Relaxed structures: PtNi3Al4

The amount of Ga in PtNi3Al4 was varied, by putting it in place of one Al atom (next to 6 Al, 6 Ni and 1 Pt) in cells of 32, 16 and 8 atoms. In each cell the atoms and the lattice relaxed.

Ga substituting for Al (next to 6 Al, 6 Ni and 1 Pt) in PtNi3Al4 (R3), 6.25% Ga, relaxed in PBEsol (VASP):
{"group": "R3", "cell": {"a": 13.161, "c": 8.115}, "sites": [["Al", "9b", 0.0511, 0.3502, 0.9439], ["Al", "9b", 0.0512, 0.8501, 0.9437], ["Al", "9b", 0.1324, 0.1156, 0.6115], ["Al", "9b", 0.1498, 0.7009, 0.9441], ["Al", "9b", 0.1666, 0.8332, 0.4967], ["Ga", "3a", 0, 0, 0.1666], ["Ni", "9b", 0.0143, 0.631, 0.3823], ["Ni", "9b", 0.0146, 0.1319, 0.3838], ["Ni", "9b", 0.0354, 0.2168, 0.7155], ["Ni", "9b", 0.1808, 0.4642, 0.7152], ["Pt", "3a", 0, 0, 0.8556], ["Pt", "9b", 0, 0.5001, 0.8558]]}

Ga substituting for Al (next to 6 Al, 6 Ni and 1 Pt) in PtNi3Al4 (R3), 12.5% Ga, relaxed in PBEsol (VASP):
{"group": "R3", "cell": {"a": 6.585, "c": 16.218}, "sites": [["Al", "3a", 0, 0, 0.4183], ["Al", "9b", 0.0336, 0.7687, 0.6947], ["Al", "9b", 0.0337, 0.7693, 0.1947], ["Ga", "3a", 0, 0, 0.9168], ["Ni", "9b", 0.0989, 0.4025, 0.475], ["Ni", "9b", 0.0994, 0.4048, 0.9758], ["Pt", "3a", 0, 0, 0.0724], ["Pt", "3a", 0, 0, 0.5722]]}

Ga substituting for Al (next to 6 Al, 6 Ni and 1 Pt) in PtNi3Al4 (R3), 25% Ga, relaxed in PBEsol (VASP):
{"group": "R3", "cell": {"a": 6.588, "c": 8.109}, "sites": [["Al", "9b", 0.0338, 0.2644, 0.6105], ["Ga", "3a", 0, 0, 0.1661], ["Ni", "9b", 0.0985, 0.6951, 0.0492], ["Pt", "3a", 0, 0, 0.8549]]}
